Relaxed structures from a DFT study of Rh on Zr's site in ZrO2 (P42/nmc)

They can include metastable forms and reference structures, such as a clean host or a free molecule. Learned potentials proposed many of the starting structures, and made any amorphous part.

A periodic cell (O40RhZr19, charge +5, atomic moments summing to 3.8 μB), relaxed in r2SCAN:
60
Lattice="3.6008 7.2017 -5.2272 3.6008 7.2017 5.2272 7.2017 -3.6008 -5.2272" pbc="T T T"
O 9.849 2.792 -7.991
O 9.976 6.095 -7.961
O 8.005 4.46 -7.656
Zr 6.269 4.354 -6.558
Zr 9.777 4.449 -6.569
O 6.138 6.28 -5.544
O 6.268 2.666 -5.381
O 10.199 2.77 -5.396
O 13.423 9.924 -5.436
O 10.11 6.178 -5.302
O 8.223 0.989 -5.065
O 8.165 4.462 -5.092
O 8.134 7.964 -5.094
O 11.757 8.154 -5.045
O 6.308 6.219 -4.073
Zr 8.134 -0.786 -3.975
Zr 4.224 6.244 -4.032
Zr 8.154 2.707 -3.887
Zr 4.654 2.767 -3.855
Zr 8.431 6.21 -3.905
Zr 7.998 9.734 -3.914
Zr 11.627 9.929 -3.912
Zr 11.816 6.566 -3.788
O 6.278 10.028 -2.893
O 9.88 2.639 -2.774
O 2.845 2.725 -2.798
O 6.384 2.821 -2.783
O 9.818 9.8 -2.795
O 10.041 6.364 -2.666
O 4.693 0.884 -2.467
O 8.027 0.892 -2.463
O 4.608 4.687 -2.426
O 8.066 4.721 -2.378
O 7.995 7.919 -2.423
O 11.77 8.17 -2.395
O 8.123 11.669 -2.409
O 4.812 7.836 -1.978
Zr 2.954 0.956 -1.394
Zr 6.25 11.687 -1.378
Zr 2.811 4.548 -1.256
Zr 9.898 8.115 -1.339
Zr 6.413 0.775 -1.234
Zr 6.306 4.35 -1.231
Zr 9.802 4.601 -1.128
Rh 6.368 8.066 -1.03
O 5.906 9.778 -0.317
O 2.69 2.642 -0.238
O 6.348 2.602 -0.187
O 6.215 6.283 -0.224
O 9.792 6.45 -0.099
O 4.537 4.326 0.187
O 8.057 4.532 0.235
O 7.887 8.179 0.222
O 7.883 11.594 0.165
O 0.674 0.953 0.4
Zr 4.51 5.998 1.395
Zr 8.134 6.304 1.383
O 4.476 8.089 1.594
O 6.335 6.35 2.463
O 4.528 8.108 3.077

A periodic cell (O40RhZr19, charge +7, net moment 2 μB), relaxed in HSE06:
60
Lattice="3.6008 7.2017 -5.2272 3.6008 7.2017 5.2272 7.2017 -3.6008 -5.2272" pbc="T T T"
O 9.88 2.826 -8.017
O 9.946 6.109 -7.922
O 7.952 4.4 -7.655
Zr 6.225 4.289 -6.574
Zr 9.718 4.427 -6.569
O 6.211 6.212 -5.631
O 10.18 2.749 -5.402
O 13.371 9.985 -5.397
O 6.356 -0.875 -5.251
O 6.329 2.732 -5.304
O 10.107 6.175 -5.298
O 8.221 4.426 -5.09
O 8.157 0.945 -5.01
O 11.816 8.114 -5.015
O 8.119 7.995 -4.948
O 6.32 6.107 -4.209
Zr 4.238 6.202 -4.068
Zr 8.438 6.161 -3.965
Zr 8.132 9.869 -4.014
Zr 8.146 -0.923 -3.941
Zr 8.146 2.699 -3.863
Zr 11.63 9.953 -3.888
Zr 4.652 2.649 -3.837
Zr 11.761 6.591 -3.705
O 2.829 2.713 -2.793
O 9.869 2.598 -2.734
O 6.395 2.735 -2.71
O 9.759 9.669 -2.707
O 6.418 9.813 -2.74
O 9.942 6.531 -2.621
O 8.117 11.681 -2.468
O 8.093 0.768 -2.421
O 4.653 4.728 -2.43
O 8.098 4.653 -2.427
O 4.655 0.889 -2.323
O 4.703 8.027 -2.343
O 11.837 8.207 -2.347
O 7.652 7.635 -2.249
Rh 6.244 8.274 -1.458
Zr 6.264 11.755 -1.357
Zr 2.864 0.996 -1.301
Zr 6.353 4.298 -1.275
Zr 2.873 4.583 -1.293
Zr 6.438 0.752 -1.222
Zr 9.78 4.615 -1.128
Zr 10.069 8.108 -1.111
O 5.896 6.719 -0.421
O 5.919 9.586 -0.316
O 2.771 2.742 -0.174
O 6.378 2.59 -0.132
O 4.684 4.429 0.152
O 7.932 4.658 0.203
O 7.817 11.537 0.159
O 0.892 0.886 0.256
O 8.163 8.129 0.268
Zr 4.481 6.08 1.406
Zr 8.206 6.399 1.438
O 4.279 8.15 1.628
O 6.321 6.452 2.279
O 4.46 8.163 3.044

A periodic cell (O40RhZr19, charge +6, net moment 1 μB), relaxed in HSE06:
60
Lattice="3.6008 7.2017 -5.2272 3.6008 7.2017 5.2272 7.2017 -3.6008 -5.2272" pbc="T T T"
O 9.868 2.799 -8.014
O 9.907 6.115 -7.98
O 7.974 4.378 -7.649
Zr 6.259 4.331 -6.594
Zr 9.764 4.439 -6.602
O 6.191 6.228 -5.569
O 10.159 2.732 -5.4
O 13.393 9.977 -5.411
O 6.344 2.744 -5.329
O 10.102 6.191 -5.326
O 8.238 4.44 -5.089
O 8.149 0.92 -5
O 8.12 7.989 -5.008
O 11.817 8.121 -5.017
O 6.316 6.128 -4.142
Zr 4.233 6.242 -4.043
Zr 8.434 6.168 -3.97
Zr 8.073 9.833 -3.975
Zr 8.142 -0.924 -3.874
Zr 8.16 2.687 -3.902
Zr 11.621 9.951 -3.898
Zr 4.667 2.735 -3.822
Zr 11.765 6.589 -3.722
O 9.879 2.584 -2.756
O 2.822 2.712 -2.797
O 6.417 2.766 -2.731
O 9.96 6.518 -2.666
O 9.77 9.697 -2.74
O 6.385 9.839 -2.747
O 8.127 11.682 -2.461
O 8.078 0.784 -2.409
O 4.651 0.91 -2.396
O 4.624 4.666 -2.433
O 8.099 4.692 -2.401
O 7.774 7.739 -2.273
O 11.814 8.19 -2.341
O 4.749 7.932 -2.235
Zr 6.269 11.744 -1.364
Zr 2.896 0.988 -1.328
Zr 6.338 4.348 -1.254
Zr 2.841 4.561 -1.28
Rh 6.344 8.163 -1.301
Zr 6.418 0.777 -1.239
Zr 10.01 8.122 -1.164
Zr 9.77 4.621 -1.116
O 6.148 6.557 -0.339
O 5.858 9.558 -0.32
O 6.372 2.601 -0.16
O 2.766 2.713 -0.188
O 9.852 6.377 -0.074
O 4.649 4.396 0.172
O 7.965 4.605 0.23
O 8.056 8.24 0.194
O 7.812 11.556 0.162
O 0.811 0.923 0.299
Zr 8.097 6.443 1.327
Zr 4.505 6.061 1.387
O 4.341 8.131 1.616
O 6.321 6.395 2.401
O 4.468 8.163 3.046

A periodic cell (O40RhZr19, charge +5, net moment 2 μB), relaxed in HSE06:
60
Lattice="3.6008 7.2017 -5.2272 3.6008 7.2017 5.2272 7.2017 -3.6008 -5.2272" pbc="T T T"
O 9.861 2.794 -8.008
O 7.982 4.359 -7.628
Zr 6.281 4.334 -6.58
Zr 9.795 4.462 -6.608
O 6.173 6.229 -5.574
O 10.171 2.742 -5.403
O 13.413 9.973 -5.405
O 6.349 2.736 -5.336
O 10.083 6.218 -5.331
O 8.241 4.445 -5.072
O 8.121 7.994 -5.056
O 8.154 0.913 -4.994
O 11.776 8.169 -5.013
O 6.314 6.124 -4.155
Zr 4.24 6.28 -4.015
Zr 8.076 9.811 -3.978
Zr 8.165 2.692 -3.91
Zr 8.439 6.192 -3.933
Zr 11.624 9.956 -3.891
Zr 8.132 -0.953 -3.822
Zr 4.675 2.751 -3.816
Zr 11.794 6.583 -3.765
O 6.277 -1.074 -2.771
O 9.873 2.56 -2.759
O 2.83 2.717 -2.775
O 6.421 2.771 -2.737
O 10.018 6.458 -2.659
O 9.768 9.685 -2.749
O 6.417 9.841 -2.712
O 8.077 0.761 -2.391
O 4.643 0.922 -2.44
O 4.626 4.682 -2.409
O 8.107 4.674 -2.39
O 7.788 7.604 -2.374
O 8.14 11.687 -2.429
O 4.714 7.986 -2.283
O 11.816 8.188 -2.344
Zr 2.904 0.992 -1.338
Zr 2.825 4.562 -1.259
Rh 6.39 8.203 -1.308
Zr 6.266 11.713 -1.334
Zr 6.404 0.801 -1.246
Zr 6.342 4.401 -1.233
Zr 10.002 8.104 -1.196
Zr 9.784 4.616 -1.121
O 6.205 6.517 -0.316
O 5.721 9.578 -0.277
O 6.348 2.631 -0.166
O 2.763 2.699 -0.172
O 9.828 6.384 -0.085
O 8.042 8.284 0.135
O 4.624 4.39 0.194
O 7.988 4.593 0.245
O 7.799 11.558 0.197
O 0.799 0.939 0.28
Zr 8.052 6.471 1.264
Zr 4.514 6.053 1.398
O 4.364 8.117 1.616
O 6.338 6.381 2.407
O 4.48 8.112 3.043

A periodic cell (O40RhZr19, charge +4, net moment 3 μB), relaxed in HSE06:
60
Lattice="3.6008 7.2017 -5.2272 3.6008 7.2017 5.2272 7.2017 -3.6008 -5.2272" pbc="T T T"
O 9.863 2.846 -8.056
O 9.99 6.051 -8.026
O 7.977 4.439 -7.631
Zr 6.186 4.361 -6.629
Zr 9.729 4.44 -6.566
O 6.253 6.281 -5.575
O 6.209 2.665 -5.461
O 10.065 2.725 -5.464
O 13.457 9.921 -5.502
O 10.005 6.191 -5.389
O 8.094 0.978 -5.075
O 4.388 4.474 -5.108
O 8.165 4.453 -5.079
O 11.768 8.061 -5.008
O 8.144 8.055 -4.918
O 6.3 6.219 -4.15
Zr 4.222 6.261 -4.075
Zr 8.088 -0.785 -4.004
Zr 4.571 2.766 -3.969
Zr 8.389 6.228 -3.978
Zr 7.989 9.915 -3.989
Zr 11.618 9.858 -3.951
Zr 8.089 2.712 -3.911
Zr 11.807 6.315 -3.89
O 6.24 10.161 -3.028
O 2.813 2.712 -2.891
O 9.86 2.728 -2.861
O 6.306 2.819 -2.859
O 9.994 6.458 -2.788
O 9.781 9.758 -2.841
O 4.582 4.706 -2.455
O 8.09 11.729 -2.463
O 7.989 0.946 -2.437
O 8.081 4.698 -2.413
O 11.809 8.165 -2.399
O 4.615 0.808 -2.324
O 4.978 7.883 -2.098
O 7.79 7.956 -2.136
Zr 2.758 0.99 -1.435
Zr 6.24 11.7 -1.437
Zr 6.333 4.34 -1.294
Zr 2.822 4.568 -1.334
Zr 10.036 8.108 -1.345
Zr 6.333 0.804 -1.234
Zr 9.888 4.579 -1.239
Rh 6.358 8.031 -0.938
O 6.384 6.217 -0.426
O 6.28 9.88 -0.421
O 2.728 2.72 -0.336
O 6.364 2.614 -0.233
O 9.803 6.402 -0.187
O 4.58 4.462 0.177
O 8.082 4.468 0.247
O 0.789 0.953 0.355
O 4.864 8.07 0.431
O 7.823 8.1 0.418
Zr 4.476 6.244 1.338
Zr 8.126 6.235 1.366
O 6.293 6.327 2.362
O 4.481 8.184 2.944

A periodic cell (O40RhZr19, charge +3, net moment 2 μB), relaxed in HSE06:
60
Lattice="3.6008 7.2017 -5.2272 3.6008 7.2017 5.2272 7.2017 -3.6008 -5.2272" pbc="T T T"
O 9.99 2.926 -8.078
O 9.966 6.046 -8.069
O 7.972 4.461 -7.632
Zr 9.615 4.512 -6.476
O 6.188 6.244 -5.611
O 6.346 2.812 -5.504
O 13.489 9.892 -5.476
O 9.901 2.681 -5.418
O 9.851 6.336 -5.414
O 4.385 4.43 -5.081
O 8.035 0.968 -5.006
O 8.136 4.543 -4.976
O 11.849 8.031 -4.973
O 8.002 8.107 -4.973
Zr 8.033 -0.815 -4.052
Zr 4.459 6.213 -4.09
Zr 4.537 2.643 -3.992
Zr 8.089 9.87 -3.961
Zr 8.04 2.738 -3.948
Zr 8.148 6.349 -3.908
Zr 11.725 9.922 -3.904
Zr 11.699 6.391 -3.779
O 6.204 6.737 -3.039
O 2.76 2.69 -2.907
O 6.171 9.57 -2.929
O 9.877 9.862 -2.914
O 6.301 2.726 -2.819
O 9.781 2.705 -2.796
O 9.919 6.421 -2.828
O 7.932 11.619 -2.48
O 8.068 0.783 -2.395
O 4.583 4.63 -2.444
O 8.041 4.664 -2.397
O 11.813 8.171 -2.384
O 4.492 0.744 -2.313
O 8.16 8.15 -2.313
Rh 6.4 8.081 -1.604
Zr 2.82 4.572 -1.365
Zr 9.751 11.689 -1.436
Zr 6.286 0.833 -1.325
Zr 2.674 0.924 -1.28
Zr 6.323 4.38 -1.29
Zr 9.857 4.494 -1.301
Zr 6.209 11.623 -1.259
Zr 9.963 8.141 -1.246
O 4.55 8.109 -1.037
O 6.615 6.589 -0.548
O 6.552 9.636 -0.418
O 6.338 2.604 -0.25
O 2.718 2.802 -0.29
O 9.991 6.25 -0.277
O 4.655 4.548 0.182
O 8.03 4.502 0.217
O 0.926 0.904 0.313
O 4.491 8.108 0.359
O 8.564 8.078 0.429
Zr 8.131 6.304 1.307
Zr 4.33 6.204 1.401
O 6.221 6.224 2.159
O 4.458 8.102 2.864

A periodic cell (O40RhZr19, charge +2, net moment 1 μB), relaxed in HSE06:
60
Lattice="3.6008 7.2017 -5.2272 3.6008 7.2017 5.2272 7.2017 -3.6008 -5.2272" pbc="T T T"
O 9.986 2.937 -8.101
O 7.958 4.457 -7.645
Zr 6.161 4.495 -6.636
Zr 9.61 4.535 -6.502
O 6.21 6.247 -5.573
O 9.887 2.697 -5.455
O 6.364 2.791 -5.537
O 9.838 6.362 -5.469
O 13.524 9.864 -5.501
O 4.42 4.415 -5.068
O 8.052 0.962 -5.012
O 8.131 4.552 -4.989
O 8 8.12 -4.96
O 11.823 8.054 -4.986
Zr 4.47 6.191 -4.069
Zr 8.026 -0.814 -4.041
Zr 4.523 2.625 -3.981
Zr 8.044 2.74 -3.953
Zr 8.085 9.891 -3.956
Zr 8.145 6.351 -3.913
Zr 11.726 9.926 -3.924
Zr 11.731 6.4 -3.807
O 6.357 -1.166 -2.883
O 2.752 2.685 -2.879
O 6.299 2.727 -2.866
O 9.927 6.437 -2.882
O 6.221 6.571 -2.946
O 6.184 9.671 -2.877
O 9.874 9.843 -2.935
O 9.809 2.716 -2.845
O 7.96 11.629 -2.462
O 8.061 0.811 -2.396
O 4.544 4.606 -2.426
O 8.078 4.629 -2.405
O 11.816 8.171 -2.398
O 4.484 0.774 -2.323
O 8.138 8.124 -2.305
Rh 6.379 8.077 -1.613
Zr 2.671 0.922 -1.269
Zr 6.28 0.906 -1.333
Zr 6.325 4.542 -1.303
Zr 9.858 4.455 -1.309
Zr 2.792 4.562 -1.341
Zr 9.965 8.122 -1.268
Zr 6.221 11.543 -1.274
O 4.553 8.088 -1.044
O 6.586 6.481 -0.426
O 6.323 2.672 -0.28
O 2.712 2.791 -0.276
O 10.036 6.238 -0.327
O 6.481 9.674 -0.336
O 4.612 4.549 0.201
O 8.092 4.487 0.212
O 0.976 0.891 0.379
O 4.447 8.113 0.362
O 8.565 8.07 0.41
Zr 8.066 6.306 1.266
Zr 4.365 6.217 1.382
O 6.216 6.239 2.24
O 4.467 8.109 2.885

A periodic cell (O40RhZr19, charge +1, net moment 2 μB), relaxed in HSE06:
60
Lattice="3.6008 7.2017 -5.2272 3.6008 7.2017 5.2272 7.2017 -3.6008 -5.2272" pbc="T T T"
O 9.946 2.81 -8.087
O 8.098 4.494 -7.554
Zr 6.327 4.482 -6.51
Zr 9.985 4.481 -6.532
O 6.293 6.305 -5.569
O 6.217 2.699 -5.468
O 9.986 2.703 -5.469
O 13.452 9.948 -5.481
O 9.966 6.249 -5.42
O 8.077 0.932 -4.97
O 4.405 4.513 -4.985
O 8.126 4.469 -4.971
O 8.109 8.076 -4.871
O 11.772 8.076 -4.924
Zr 8.168 -0.846 -3.917
Zr 8.104 2.7 -3.884
Zr 4.502 2.762 -3.903
Zr 8.039 6.246 -3.918
Zr 4.514 6.295 -3.938
Zr 8.091 9.909 -3.939
Zr 11.704 9.903 -3.916
Zr 11.611 6.337 -3.833
O 2.675 2.597 -2.972
O 6.276 5.915 -3.047
O 6.329 10.29 -3.046
O 9.917 2.615 -2.884
O 6.29 2.788 -2.885
O 9.86 9.794 -2.859
O 6.396 -1.05 -2.815
O 9.81 6.454 -2.815
O 4.409 4.404 -2.353
O 8.198 11.8 -2.353
O 4.586 0.855 -2.288
O 8.031 0.96 -2.326
O 8.177 4.444 -2.328
O 11.71 8.11 -2.326
O 4.794 8.094 -2.175
O 7.811 8.111 -2.171
Zr 2.704 0.901 -1.38
Zr 6.288 4.429 -1.4
Zr 6.319 11.776 -1.4
Zr 2.68 4.519 -1.282
Zr 9.824 8.124 -1.304
Zr 6.327 0.856 -1.206
Zr 9.88 4.546 -1.206
Rh 6.302 8.103 -0.919
O 6.257 6.316 -0.457
O 6.343 9.888 -0.457
O 2.71 2.696 -0.341
O 6.354 2.656 -0.254
O 9.84 6.354 -0.192
O 4.595 4.489 0.242
O 8.032 4.529 0.303
O 4.651 8.115 0.338
O 7.949 8.089 0.341
O 0.893 0.926 0.355
Zr 4.503 6.24 1.322
Zr 8.196 6.268 1.395
O 6.328 6.407 2.255
O 4.42 8.148 2.94

A periodic cell (O40RhZr19, net moment 1 μB), relaxed in HSE06:
60
Lattice="3.6008 7.2017 -5.2272 3.6008 7.2017 5.2272 7.2017 -3.6008 -5.2272" pbc="T T T"
O 9.939 2.801 -8.105
O 8.101 4.502 -7.541
Zr 10.019 4.5 -6.575
Zr 6.338 4.502 -6.489
O 6.233 2.687 -5.494
O 9.972 2.733 -5.493
O 6.298 6.337 -5.545
O 9.97 6.258 -5.473
O 13.484 9.925 -5.496
O 4.473 4.535 -4.965
O 8.123 0.932 -4.942
O 8.081 4.488 -4.941
O 8.135 8.084 -4.9
O 11.709 8.115 -4.914
Zr 8.16 -0.853 -3.904
Zr 8.105 2.71 -3.884
Zr 4.486 2.77 -3.921
Zr 4.524 6.323 -3.924
Zr 8.049 6.271 -3.904
Zr 11.662 6.342 -3.89
Zr 8.084 9.9 -3.925
Zr 11.706 9.911 -3.902
O 6.283 5.973 -3.008
O 6.324 10.249 -3.008
O 6.362 -1.01 -2.868
O 2.679 2.628 -2.933
O 9.923 2.637 -2.902
O 6.286 2.784 -2.903
O 9.847 6.429 -2.868
O 9.871 9.819 -2.877
O 4.565 0.882 -2.317
O 8.042 0.963 -2.309
O 4.413 4.431 -2.337
O 8.168 4.459 -2.31
O 11.71 8.118 -2.315
O 8.196 11.79 -2.338
O 4.743 8.107 -2.239
O 7.867 8.115 -2.236
Zr 2.705 0.91 -1.383
Zr 6.278 4.476 -1.382
Zr 6.333 11.746 -1.382
Zr 2.671 4.518 -1.262
Zr 9.796 8.121 -1.347
Zr 6.313 0.891 -1.227
Zr 9.898 4.527 -1.228
Rh 6.305 8.11 -0.949
O 2.707 2.683 -0.317
O 6.324 2.695 -0.269
O 6.295 6.267 -0.343
O 6.311 9.955 -0.343
O 9.838 6.361 -0.246
O 0.868 0.936 0.327
O 4.531 4.486 0.263
O 8.097 4.505 0.313
O 4.651 8.111 0.296
O 7.953 8.11 0.298
Zr 4.521 6.25 1.306
Zr 8.149 6.278 1.337
O 6.329 6.391 2.294
O 4.444 8.137 2.911

A periodic cell (O40RhZr19, charge -1), relaxed in HSE06:
60
Lattice="3.6008 7.2017 -5.2272 3.6008 7.2017 5.2272 7.2017 -3.6008 -5.2272" pbc="T T T"
O 9.929 2.77 -8.115
O 8.115 4.51 -7.538
Zr 10.047 4.508 -6.598
Zr 6.347 4.506 -6.484
O 6.31 6.355 -5.551
O 6.245 2.672 -5.518
O 9.961 2.746 -5.517
O 9.971 6.256 -5.499
O 13.51 9.903 -5.507
O 4.546 4.547 -4.969
O 8.159 0.925 -4.927
O 8.045 4.493 -4.927
O 8.153 8.084 -4.906
O 11.633 8.137 -4.903
Zr 8.161 -0.866 -3.9
Zr 8.107 2.709 -3.894
Zr 4.476 2.779 -3.944
Zr 4.524 6.337 -3.919
Zr 8.049 6.283 -3.9
Zr 11.675 6.347 -3.913
Zr 8.085 9.883 -3.919
Zr 11.706 9.912 -3.895
O 6.283 5.975 -3.025
O 6.325 10.245 -3.024
O 6.353 -0.973 -2.888
O 2.678 2.642 -2.938
O 6.277 2.741 -2.93
O 9.933 2.679 -2.929
O 9.857 6.391 -2.888
O 9.881 9.849 -2.888
O 4.551 0.88 -2.308
O 8.056 0.98 -2.303
O 4.407 4.428 -2.349
O 8.154 4.443 -2.305
O 4.7 8.102 -2.259
O 7.909 8.117 -2.257
O 11.697 8.11 -2.311
O 8.203 11.793 -2.349
Zr 2.706 0.908 -1.394
Zr 6.261 4.478 -1.397
Zr 9.765 8.112 -1.372
Zr 6.35 11.743 -1.397
Zr 2.663 4.512 -1.255
Zr 6.312 0.904 -1.242
Zr 9.899 4.513 -1.243
Rh 6.303 8.111 -0.884
O 2.693 2.662 -0.323
O 6.295 2.716 -0.28
O 6.302 6.168 -0.344
O 9.835 6.363 -0.271
O 6.297 10.054 -0.342
O 0.849 0.935 0.322
O 4.455 4.471 0.26
O 8.168 4.484 0.322
O 4.645 8.108 0.32
O 7.956 8.113 0.323
Zr 4.533 6.239 1.282
Zr 8.136 6.273 1.316
O 6.33 6.378 2.288
O 4.459 8.14 2.92

A periodic cell (O40RhZr19, charge -2, net moment 1 μB), relaxed in HSE06:
60
Lattice="3.6008 7.2017 -5.2272 3.6008 7.2017 5.2272 7.2017 -3.6008 -5.2272" pbc="T T T"
O 9.899 2.653 -8.128
O 8.155 4.544 -7.547
Zr 10.018 4.519 -6.583
Zr 6.371 4.513 -6.483
O 6.368 2.68 -5.548
O 9.831 2.736 -5.549
O 9.915 6.307 -5.541
O 6.317 6.359 -5.525
O 13.538 9.871 -5.517
O 8.126 8.112 -4.984
O 8.169 0.885 -4.905
O 4.612 4.516 -4.933
O 8.034 4.531 -4.908
O 11.568 8.145 -4.9
Zr 8.156 -0.929 -3.903
Zr 8.107 2.709 -3.933
Zr 4.46 2.76 -3.905
Zr 4.518 6.344 -3.905
Zr 8.059 6.348 -3.907
Zr 11.672 6.341 -3.926
Zr 8.095 9.875 -3.909
Zr 11.707 9.912 -3.903
O 6.293 6.035 -2.99
O 6.321 10.184 -2.987
O 6.336 -0.84 -2.91
O 2.658 2.689 -2.896
O 6.275 2.724 -2.938
O 9.936 2.694 -2.938
O 9.876 6.253 -2.909
O 9.912 9.972 -2.9
O 4.513 8.093 -2.413
O 8.108 8.124 -2.43
O 4.505 0.936 -2.34
O 8.083 1.017 -2.286
O 4.429 4.427 -2.314
O 8.13 4.4 -2.289
O 11.657 8.076 -2.317
O 8.183 11.799 -2.314
Zr 2.708 0.908 -1.356
Zr 6.272 4.495 -1.397
Zr 9.793 8.1 -1.357
Zr 6.344 11.728 -1.396
Zr 6.298 0.932 -1.296
Zr 2.64 4.504 -1.254
Zr 9.914 4.486 -1.296
Rh 6.298 8.111 -0.668
O 2.684 2.658 -0.296
O 6.262 2.749 -0.291
O 9.884 6.314 -0.313
O 6.331 6.146 -0.249
O 6.264 10.077 -0.248
O 0.872 0.907 0.253
O 4.385 4.503 0.296
O 8.228 4.476 0.321
O 4.403 8.094 0.318
O 8.187 8.128 0.311
Zr 4.553 6.259 1.323
Zr 8.142 6.279 1.299
O 6.353 6.332 2.33
O 4.508 8.083 2.893

A periodic cell (O40RhZr19, charge -3), relaxed in HSE06:
60
Lattice="3.6008 7.2017 -5.2272 3.6008 7.2017 5.2272 7.2017 -3.6008 -5.2272" pbc="T T T"
O 9.885 2.571 -8.167
O 8.178 4.567 -7.559
Zr 10.005 4.527 -6.626
Zr 6.396 4.504 -6.47
O 6.505 2.655 -5.612
O 9.694 2.763 -5.614
O 9.819 6.321 -5.595
O 6.32 6.372 -5.479
O 13.543 9.819 -5.54
O 8.109 8.163 -5.073
O 8.223 0.857 -4.871
O 4.667 4.464 -4.94
O 7.973 4.557 -4.87
O 11.462 8.124 -4.882
Zr 8.14 -1 -3.966
Zr 8.104 2.708 -3.95
Zr 8.075 6.415 -3.968
Zr 4.396 2.724 -3.866
Zr 4.536 6.314 -3.912
Zr 11.701 6.299 -3.904
Zr 8.079 9.907 -3.916
Zr 11.705 9.909 -3.931
O 6.242 2.702 -2.96
O 9.967 2.719 -2.962
O 6.349 -0.737 -2.946
O 6.32 6.087 -2.948
O 9.864 6.151 -2.946
O 6.293 10.134 -2.948
O 9.925 10.059 -2.94
O 2.649 2.777 -2.77
O 4.384 8.077 -2.588
O 8.234 8.142 -2.591
O 4.464 0.934 -2.404
O 8.103 4.32 -2.25
O 4.448 4.468 -2.315
O 11.635 8.057 -2.329
O 8.163 11.762 -2.316
O 8.108 1.098 -2.246
Zr 6.263 4.534 -1.402
Zr 9.807 8.09 -1.392
Zr 6.352 11.687 -1.404
Zr 2.706 0.907 -1.337
Zr 6.3 0.956 -1.327
Zr 9.909 4.458 -1.328
Zr 2.615 4.515 -1.241
O 9.974 6.294 -0.365
O 2.684 2.647 -0.252
O 6.256 2.798 -0.313
O 6.373 6.121 -0.091
Rh 6.302 8.112 -0.057
O 6.23 10.104 -0.091
O 0.892 0.856 0.154
O 4.283 8.077 0.22
O 8.32 8.144 0.22
O 8.329 4.492 0.337
O 4.334 4.557 0.29
Zr 8.114 6.317 1.321
Zr 4.617 6.295 1.364
O 6.363 6.245 2.457
O 4.546 8.086 2.824

A periodic cell (O40RhZr19, charge -4, net moment 1 μB), relaxed in HSE06:
60
Lattice="3.6008 7.2017 -5.2272 3.6008 7.2017 5.2272 7.2017 -3.6008 -5.2272" pbc="T T T"
O 9.779 2.593 -8.065
O 8.121 4.592 -7.522
Zr 10.007 4.537 -6.557
Zr 6.39 4.395 -6.417
O 6.532 6.298 -5.636
O 9.698 6.315 -5.601
O 6.501 2.609 -5.466
O 9.88 2.745 -5.527
O 13.47 9.755 -5.431
O 4.691 4.509 -5.012
O 8.074 8.246 -5.033
O 8.045 4.455 -4.825
O 8.257 0.877 -4.745
O 11.178 8.123 -4.682
Zr 8.055 6.386 -4.055
Zr 8.091 -1.089 -4.043
Zr 4.408 2.685 -4.008
Zr 11.672 9.924 -3.947
Zr 8.069 2.673 -3.795
Zr 4.389 6.259 -3.835
Zr 11.66 6.276 -3.837
Zr 8.146 9.943 -3.846
O 6.267 6.017 -3.054
O 6.254 10.184 -3.031
O 6.387 -0.78 -2.93
O 2.702 2.54 -2.881
O 6.184 2.704 -2.901
O 9.983 2.701 -2.891
O 9.787 6.073 -2.931
O 9.942 9.931 -2.793
O 4.369 8.038 -2.575
O 8.202 7.974 -2.585
O 4.531 0.879 -2.351
O 4.343 4.489 -2.372
O 8.298 11.84 -2.436
O 8.057 4.253 -2.16
O 11.643 7.914 -2.2
O 8.113 1.178 -2.071
Zr 6.482 11.713 -1.453
Zr 2.72 0.88 -1.394
Zr 6.172 4.578 -1.412
Zr 6.287 1.001 -1.254
Zr 9.895 4.42 -1.326
Zr 9.779 8.075 -1.328
Zr 2.595 4.504 -1.171
Rh 7.055 9.039 -1.243
O 10.106 6.262 -0.365
O 2.537 2.628 -0.328
O 6.279 2.881 -0.211
O 6.314 6.071 -0.142
O 6.05 10.345 -0.003
O 0.918 0.707 0.153
O 4.301 4.478 0.256
O 8.339 8.025 0.332
O 4.321 8.16 0.269
O 8.419 4.512 0.395
Zr 4.575 6.35 1.202
Zr 8.103 6.294 1.366
O 6.319 6.512 2.27
O 4.488 8.108 2.85

A periodic cell (O40RhZr19, charge -5), relaxed in HSE06:
60
Lattice="3.6008 7.2017 -5.2272 3.6008 7.2017 5.2272 7.2017 -3.6008 -5.2272" pbc="T T T"
O 9.854 2.744 -8.06
O 8.169 4.66 -7.394
Zr 10.149 4.596 -6.659
Zr 6.396 4.509 -6.409
O 9.709 6.322 -5.591
O 9.862 2.818 -5.519
O 6.447 6.352 -5.508
O 13.403 9.696 -5.456
O 6.426 2.749 -5.35
O 4.648 4.562 -5.067
O 7.978 8.332 -4.961
O 8.067 0.96 -4.863
O 7.936 4.507 -4.715
O 11.198 8.089 -4.705
Zr 8.092 -1.068 -4.156
Zr 4.398 2.689 -4.201
Zr 8.07 6.426 -4.028
Zr 11.65 6.216 -3.873
Zr 4.476 6.281 -3.858
Zr 11.721 9.877 -3.939
Zr 7.955 2.722 -3.733
Zr 8.197 9.962 -3.684
O 2.754 2.295 -3.066
O 6.447 -0.954 -2.956
O 9.782 5.885 -3.031
O 6.295 5.999 -2.964
O 9.919 2.681 -2.927
O 6.057 2.673 -2.797
O 10.037 9.986 -2.686
O 4.58 8.06 -2.61
O 8.336 7.958 -2.512
O 8.274 11.861 -2.485
O 4.271 4.516 -2.414
O 11.697 7.952 -2.302
O 4.555 0.608 -2.175
O 8.037 1.144 -2.119
O 7.982 4.161 -2.048
Zr 6.434 11.671 -1.546
Zr 2.7 0.882 -1.411
Zr 6.076 4.569 -1.363
Zr 9.869 4.385 -1.333
Rh 7.135 9.068 -1.311
Zr 6.268 1.058 -1.188
Zr 2.579 4.626 -1.176
Zr 9.86 8.194 -1.15
O 2.358 2.687 -0.557
O 10.168 6.24 -0.493
O 6.317 2.895 -0.102
O 6.329 6.069 -0.084
O 6.038 10.286 -0.119
O 0.861 0.692 0.095
O 4.307 4.465 0.19
O 4.388 8.142 0.199
O 8.485 4.499 0.477
O 8.6 7.94 0.554
Zr 4.564 6.347 1.215
Zr 8.099 6.25 1.47
O 2.606 3.185 1.935
O 6.29 6.395 2.37
O 4.473 8.012 2.793
